Orthorhombic Ti12SnPb3 from first principles

Ti12SnPb3 was modelled from Ti3Sn (Cmcm) by replacing 75% of the Sn by Pb in an ordered pattern.

Method
We optimised the atoms and lattice with plane-wave r2SCAN in our DFT code, keeping the symmetry. We then ran the hybrid HSE06 (our DFT code) on the result. For comparison we relaxed it with PBEsol (our DFT code).

Computing times, on virtual CPUs of a shared AMD EPYC server
Method | k-points | One run
r2SCAN (our DFT code) | 6×6×6 | 2 min on 2 CPUs
r2SCAN (VASP) | 6×6×6 | not given
PBEsol (our DFT code) | 6×6×6 | 2.4 min on 1 CPU
r2SCAN+rVV10 (our DFT code) | 6×6×6 | 2.7 min on 2 CPUs
HSE06 (our DFT code) | 6×6×6 | 1.7 min on 16 CPUs
One run is the wall time to compute the 16-atom cell from scratch, at fixed geometry with those k-points, plus any analysis of its bands, orbitals and charges, which differs between methods.

HSE06 tends to make a metal's bands too wide and its moments too large, so a GGA is often nearer to measurement. The density of states is a broadened average over interpolated bands, and can be 20% or more from the value at the Fermi level itself.

Structure
{"space_group": "Imm2 (No. 44)", "abc_angstrom": [5.784, 9.551, 10.564], "angles": [90, 90, 90], "sites": [["Ti", "4d", 0, 0.248, 0.8224], ["Ti", "2b", 0, 0.5, 0.1774], ["Ti", "2a", 0, 0, 0.1749], ["Ti", "8e", 0.2391, 0.2521, 0.0729], ["Ti", "4c", 0.2357, 0, 0.9253], ["Ti", "4c", 0.2606, 0, 0.4305], ["Pb", "4d", 0, 0.2489, 0.3325], ["Pb", "2b", 0.5, 0, 0.1673], ["Sn", "2a", 0, 0, 0.6676]]}

Properties
Property | Method and value
Formation energy (eV/atom) | r2SCAN gives −0.180, PBEsol gives −0.182
Volume per atom (Å³) | r2SCAN gives 18.24, PBEsol gives 17.77
Bulk modulus (GPa) | PBEsol gives 120
Density of states within 0.4 eV of E_F (states/eV per atom) | r2SCAN gives 1.10, HSE06 gives 0.76, PBEsol gives 1.21
Shear modulus (GPa) | PBEsol gives 36
Debye temperature from elasticity (K) | PBEsol gives 278

It has no band gap in r2SCAN, and the states at the Fermi level are mainly Ti d. It has none in HSE06 either.

Stability
At 0 K, PBEsol finds no imaginary vibration at the zone centre.